Relaxed structures: Ni2GeSi

Films of Ni2GeSi with (010) faces were cut to different thicknesses. Each has the bulk's composition, and bare surfaces. Indices refer to the conventional cell of the ordered crystal (Pmn21). The in-plane lattice was held at the bulk's, and all atoms relaxed.

The (010) surface of Ni2GeSi (Pmn21), 5.3 Å film, relaxed in PBE (Quantum ESPRESSO):
8
Lattice="5.734 0 0 0 3.3983 0 0 0 17.6446" pbc="T T F"
Ge 0.492 1.699 6.547
Ni 3.926 1.699 7.541
Ni 1.843 0 7.645
Si 5.208 0 8.394
Si 2.341 1.699 9.251
Ni 4.71 1.699 10
Ni 1.059 0 10.104
Ge 3.359 0 11.097
